Relaxed structures: SnSSe

In a sheet of SnSSe, every Sn atom was replaced by Ge, Zr or Hf. Each began in the structure of SnSSe, and the atoms and the in-plane lattice relaxed within its symmetry.

A sheet of ZrSSe, held on the lattice of SnSSe, relaxed in PBE (VASP):
3
Lattice="3.7845 0 0 -1.8923 3.2775 0 0 0 16.0714" pbc="T T F"
S 1.892 1.092 6.558
Zr 0 0 7.925
Se 0 2.185 9.546
